GdCoGa2 (Cmmm)

The starting structure is Materials Project mp-648086.

How was it computed?
PBEsol: plane-wave DFT (VASP), gave the structure
MACE-MPA-0: machine-learned potential, relaxed for itself
r2SCAN: meta-GGA DFT (VASP), at the PBEsol geometry

Computing times, on virtual CPUs of a shared Intel Xeon server
Method | k-points | One run
PBEsol (VASP) | 9×9×9 | not given
r2SCAN (VASP) | 9×9×9 | not given
MACE-MPA-0 | n/a | under 1 s on 1 CPU
PBEsol+DMFT (w2dynamics) | 10×10×10 | 12 min on 8 CPUs
One run is the wall time to compute the 8-atom cell from scratch, at fixed geometry with those k-points, plus any analysis of its bands, orbitals and charges, which differs between methods. DMFT's k-points and times are for primitive cells, which can have fewer atoms, and one run covers its bands and all the iterations of its loop.

PBEsol: Without U the 4f levels lie too near the Fermi level. r2SCAN: Without U the 4f levels lie too near the Fermi level. The density of states is a broadened average over interpolated bands, and can be 20% or more from the value at the Fermi level itself. The spins were started parallel, and another order may lie lower.

Where are the atoms?
The crystal is orthorhombic (Cmmm). Its primitive cell in fractional coordinates:
a, b, c = 3.944, 4.06, 9.01 Å; α, β, γ = 76.98°, 90°, 90°
Co 0.5 0.9258 0.1484
Co 0.5 0.0742 0.8516
Ga 0 0 0
Ga 0.5 0.5 0
Ga 0.5 0.7915 0.417
Ga 0.5 0.2085 0.583
Gd 0 0.6419 0.7163
Gd 0 0.3581 0.2837

What does the calculation predict?
Formation energy (eV/atom): PBEsol gives −0.574, MACE-MPA-0 gives −0.548
Spin moment per atom (μB): PBEsol gives 1.77, r2SCAN gives 1.75
Volume per atom (Å³): PBEsol gives 17.57, MACE-MPA-0 gives 18.38
Bulk modulus (GPa): MACE-MPA-0 gives 84
Density of states at E_F (states/eV per atom): PBEsol gives 0.77, r2SCAN gives 0.66

It has no band gap in PBEsol. Dynamical mean-field theory (PBEsol+DMFT in w2dynamics; U = 7.3 eV and J = 0.88 eV on Co d; no 4f states) describes the paramagnet at 600 K. Such results depend on U and J. The paramagnet is a Fermi liquid. It has a mass enhancement of 1.2 and no large unscreened d moment.

What is known of its stability?
At 0 K, MACE-MPA-0 finds no imaginary vibration in a supercell of 32 atoms.